Crystal record: TaPt3Se8 (P2/m)

The starting structure is that of PtSe2 (P-3m1), with 1/4 of the Pt replaced by Ta in one ordered arrangement.

Structure relaxed by PBE+D3(BJ) in the program VASP.

Computing times, on virtual CPUs of a shared server
Method | k-points | One run
PBE+D3(BJ) (VASP) | 6×9×3 | 3.1 min on 2 CPUs
r2SCAN (VASP) | 6×9×3 | 3.5 min on 6 CPUs
One run is the wall time to compute the 12-atom cell from scratch, at fixed geometry with those k-points, plus any analysis of its bands, orbitals and charges, which differs between methods.

A machine-learned potential finds that this structure, once disturbed, distorts and gains at least 19 meV per atom. The density of states is a broadened average over interpolated bands, and can be 20% or more from the value at the Fermi level itself. A review of the runs doubts the density of states, as the average over energy may be far from the value at the Fermi level itself, and can even change the other way.

The crystal is monoclinic (P2/m). Its primitive cell in fractional coordinates:
a, b, c = 5.413, 3.691, 12.666 Å; α, β, γ = 90°, 89.48°, 90°
Se 0.261 0.5 0.6688
Se 0.716 0 0.5815
Se 0.284 0 0.4185
Se 0.739 0.5 0.3312
Se 0.2523 0.5 0.1658
Se 0.7565 0 0.0874
Se 0.2435 0 0.9126
Se 0.7477 0.5 0.8342
Ta 0 0.5 0.5
Pt 0.9916 0 0.7465
Pt 0.0084 0 0.2535
Pt 0 0.5 0

Method | Formation energy (eV/atom) | Volume per atom (Å³) | Density of states within 0.4 eV of E_F (states/eV per atom)
PBE+D3(BJ) | −0.401 | 21.09 | 0.36

It has no band gap in PBE+D3(BJ), and the states at the Fermi level are mainly Pt d, Se p and Ta d. The tight-binding model GFN1-xTB has no result, as its cell changes shape by over a third as it relaxes.